Relaxed structures: TaSSe

One point defect at a time was put into TaSSe: Se vacancy (site 1 of 4); Se vacancy (site 4 of 4); Ta vacancy (site 4 of 4). The perfect cell has 36 atoms. Its lattice was held, and the atoms relaxed.

TaSSe (P3m1), relaxed in PBE+D3(BJ) (VASP):
{"group": "P3m1", "cell": {"a": 3.363, "c": 24.704}, "sites": [["S", "1b", "1/3", "2/3", 0.0546], ["S", "1b", "1/3", "2/3", 0.5646], ["S", "1b", "1/3", "2/3", 0.6897], ["S", "1c", "2/3", "1/3", 0.9413], ["Se", "1b", "1/3", "2/3", 0.1858], ["Se", "1c", "2/3", "1/3", 0.3079], ["Se", "1c", "2/3", "1/3", 0.4461], ["Se", "1c", "2/3", "1/3", 0.81], ["Ta", "1b", "1/3", "2/3", 0.3771], ["Ta", "1b", "1/3", "2/3", 0.8802], ["Ta", "1c", "2/3", "1/3", 0.1156], ["Ta", "1c", "2/3", "1/3", 0.6272]]}

A neutral Se vacancy (site 1 of 4) in TaSSe (P3m1), 36-atom cell, relaxed in PBE+D3(BJ) (VASP):
{"group": "P31m", "cell": {"a": 5.824, "c": 24.704}, "sites": [["S", "1a", 0, 0, 0.9411], ["S", "2b", "1/3", "2/3", 0.9411], ["S", "3c", 0, 0.333, 0.5648], ["S", "3c", 0, 0.3333, 0.69], ["S", "3c", 0, 0.3338, 0.0539], ["Se", "1a", 0, 0, 0.3302], ["Se", "1a", 0, 0, 0.8098], ["Se", "2b", "1/3", "2/3", 0.3016], ["Se", "2b", "1/3", "2/3", 0.4482], ["Se", "2b", "1/3", "2/3", 0.8098], ["Se", "3c", 0, 0.3322, 0.1849], ["Ta", "1a", 0, 0, 0.1145], ["Ta", "1a", 0, 0, 0.6273], ["Ta", "2b", "1/3", "2/3", 0.1149], ["Ta", "2b", "1/3", "2/3", 0.6277], ["Ta", "3c", 0, 0.3333, 0.8799], ["Ta", "3c", 0, 0.3845, 0.3746]]}

A neutral Se vacancy (site 4 of 4) in TaSSe (P3m1), 36-atom cell, relaxed in PBE+D3(BJ) (VASP):
{"group": "P31m", "cell": {"a": 5.824, "c": 24.704}, "sites": [["S", "1a", 0, 0, 0.916], ["S", "2b", "1/3", "2/3", 0.9457], ["S", "3c", 0, 0.332, 0.0556], ["S", "3c", 0, 0.333, 0.6901], ["S", "3c", 0, 0.3333, 0.5649], ["Se", "1a", 0, 0, 0.3086], ["Se", "1a", 0, 0, 0.4467], ["Se", "2b", "1/3", "2/3", 0.3086], ["Se", "2b", "1/3", "2/3", 0.4467], ["Se", "2b", "1/3", "2/3", 0.8078], ["Se", "3c", 0, 0.3334, 0.1869], ["Ta", "1a", 0, 0, 0.117], ["Ta", "1a", 0, 0, 0.6275], ["Ta", "2b", "1/3", "2/3", 0.1169], ["Ta", "2b", "1/3", "2/3", 0.6273], ["Ta", "3c", 0, 0.3333, 0.3777], ["Ta", "3c", 0, 0.3772, 0.881]]}

A neutral Ta vacancy (site 4 of 4) in TaSSe (P3m1), 36-atom cell, relaxed in PBE+D3(BJ) (VASP):
{"group": "P31m", "cell": {"a": 5.824, "c": 24.704}, "sites": [["S", "1a", 0, 0, 0.0549], ["S", "1a", 0, 0, 0.5635], ["S", "1a", 0, 0, 0.6892], ["S", "2b", "1/3", "2/3", 0.0549], ["S", "2b", "1/3", "2/3", 0.5633], ["S", "2b", "1/3", "2/3", 0.6881], ["S", "3c", 0, 0.6844, 0.9394], ["Se", "1a", 0, 0, 0.1861], ["Se", "2b", "1/3", "2/3", 0.1862], ["Se", "3c", 0, 0.4172, 0.8094], ["Se", "3c", 0, 0.6666, 0.4455], ["Se", "3c", 0, 0.6667, 0.3074], ["Ta", "1a", 0, 0, 0.3766], ["Ta", "2b", "1/3", "2/3", 0.3766], ["Ta", "2b", "1/3", "2/3", 0.8901], ["Ta", "3c", 0, 0.6665, 0.1162], ["Ta", "3c", 0, 0.6672, 0.6259]]}
